CaAl2ZrSe6 (I-42m)

This crystal was derived from SrAl2ZrO6 (I-42m; itself made from LaAlO3 by substitution) by replacing Sr by Ba, then replacing O by Se, then replacing Ba by Ca.

Method
We optimised the atoms and lattice with plane-wave PBE in GPAW, keeping the symmetry. For comparison we relaxed it with the machine-learned potential SevenNet-0.

Computing times, on virtual CPUs of a shared server
Method | k-points | One run
PBE (GPAW) | 6×6×6 | 4.1 min on 2 CPUs
SevenNet-0 | n/a | under 1 s on 1 CPU
One run is the wall time to compute the 10-atom cell from scratch, at fixed geometry with those k-points, plus any analysis of its bands, orbitals and charges, which differs between methods.

A machine-learned potential finds that this structure, once disturbed, distorts and gains at least 230 meV per atom.

Structure
The crystal is tetragonal (I-42m). Its primitive cell in POSCAR format:
CaAl2ZrSe6
1.0
-3.3543 3.3543 5.0627
3.3543 -3.3543 5.0627
3.3543 3.3543 -5.0627
Se Al Ca Zr
6 2 1 1
Direct
0.6073 0.6073 0.6646
0.9427 0.9427 0.3354
0.0573 0.3927 0
0.3927 0.0573 0
0.5 0 0.5
0 0.5 0.5
0.75 0.25 0.5
0.25 0.75 0.5
0.5 0.5 0
0 0 0

Ca has 8 Se at 3.21 to 3.35 Å; Zr has 8 Se at 2.78 to 3.35 Å; Al has 6 Se at 2.51 to 2.53 Å.

Stability
At 0 K, SevenNet-0 finds it unstable, with imaginary vibration at the zone centre (down to 124i cm⁻¹).

Properties
Property | Method and value
Formation energy (eV/atom) | PBE gives −0.862, SevenNet-0 gives −0.905
Volume per atom (Å³) | PBE gives 22.78, SevenNet-0 gives 22.48

It has no band gap in PBE.